Relaxed structures: HfRh3

In HfRh3, every Hf atom was replaced by Ti or Nb. Each began in the structure of HfRh3, and the atoms and the lattice relaxed within its symmetry.

HfRh3 (Pm-3m), relaxed in PBE+SOC (VASP):
{"group": "Pm-3m", "cell": {"a": 3.938}, "sites": [["Hf", "1a", 0, 0, 0], ["Rh", "3c", 0, 0.5, 0.5]]}

HfRh3 (Pm-3m), relaxed in PW91 (SIESTA):
{"group": "Pm-3m", "cell": {"a": 3.95}, "sites": [["Hf", "1a", 0, 0, 0], ["Rh", "3c", 0, 0.5, 0.5]]}

TiRh3 (Pm-3m), relaxed in PBE+SOC (VASP):
{"group": "Pm-3m", "cell": {"a": 3.845}, "sites": [["Rh", "3c", 0, 0.5, 0.5], ["Ti", "1a", 0, 0, 0]]}

NbRh3 (Pm-3m), relaxed in PBE+SOC (VASP):
{"group": "Pm-3m", "cell": {"a": 3.896}, "sites": [["Nb", "1a", 0, 0, 0], ["Rh", "3c", 0, 0.5, 0.5]]}

NbRh3 (Pm-3m), relaxed in PW91 (SIESTA):
{"group": "Pm-3m", "cell": {"a": 3.899}, "sites": [["Nb", "1a", 0, 0, 0], ["Rh", "3c", 0, 0.5, 0.5]]}

NbRh3 (Pm-3m), held on the lattice of HfRh3, relaxed in PBE+SOC (VASP):
{"group": "Pm-3m", "cell": {"a": 3.938}, "sites": [["Nb", "1a", 0, 0, 0], ["Rh", "3c", 0, 0.5, 0.5]]}

NbRh3 (Pm-3m), held on the lattice of HfRh3, relaxed in r2SCAN (our DFT code):
{"group": "Pm-3m", "cell": {"a": 3.915}, "sites": [["Nb", "1a", 0, 0, 0], ["Rh", "3c", 0, 0.5, 0.5]]}

NbRh3 (Pm-3m), held on the lattice of HfRh3, relaxed in PW91 (SIESTA):
{"group": "Pm-3m", "cell": {"a": 3.949}, "sites": [["Nb", "1a", 0, 0, 0], ["Rh", "3c", 0, 0.5, 0.5]]}
